Relaxed structures: TiMoTaC3

The Ti and Ta atoms of TiMoTaC3 were arranged in different patterns on the sites that they share. All patterns used one cell of 12 atoms with 4 of these sites, and the atoms and the lattice relaxed.

TiMoTaC3 (C2), relaxed in r2SCAN (VASP):
{"group": "C2", "cell": {"a": 5.369, "b": 9.314, "c": 3.101, "beta": 125.25}, "sites": [["C", "2b", 0, 0.1712, 0.5], ["C", "2b", 0, 0.4973, 0.5], ["C", "2b", 0, 0.8321, 0.5], ["Mo", "2a", 0, 0.9985, 0], ["Ta", "2a", 0, 0.6669, 0], ["Ti", "2a", 0, 0.3341, 0]]}

TiMoTaC3 (C2), relaxed in PBEsol (VASP):
{"group": "C2", "cell": {"a": 5.332, "b": 9.245, "c": 3.078, "beta": 125.23}, "sites": [["C", "2b", 0, 0.1707, 0.5], ["C", "2b", 0, 0.4966, 0.5], ["C", "2b", 0, 0.8332, 0.5], ["Mo", "2a", 0, 0.9988, 0], ["Ta", "2a", 0, 0.6667, 0], ["Ti", "2a", 0, 0.3339, 0]]}

TiMoTaC3 (C2/c), relaxed in PBEsol (VASP):
{"group": "C2/c", "cell": {"a": 5.328, "b": 9.251, "c": 5.336, "beta": 109.53}, "sites": [["C", "4d", 0.25, 0.25, 0.5], ["C", "8f", 0.2448, 0.0813, 0.0002], ["Mo", "4e", 0, 0.2482, 0.75], ["Ta", "4e", 0, 0.416, 0.25], ["Ti", "4e", 0, 0.0829, 0.25]]}

TiMoTaC3 (C2/m), relaxed in PBEsol (VASP):
{"group": "C2/m", "cell": {"a": 5.333, "b": 9.254, "c": 5.329, "beta": 109.55}, "sites": [["C", "4i", 0.2455, 0, 0.2462], ["C", "8j", 0.2498, 0.3313, 0.2453], ["Mo", "2b", 0, 0.5, 0], ["Mo", "2c", 0, 0, 0.5], ["Ta", "4h", 0, 0.3328, 0.5], ["Ti", "4g", 0, 0.1656, 0]]}
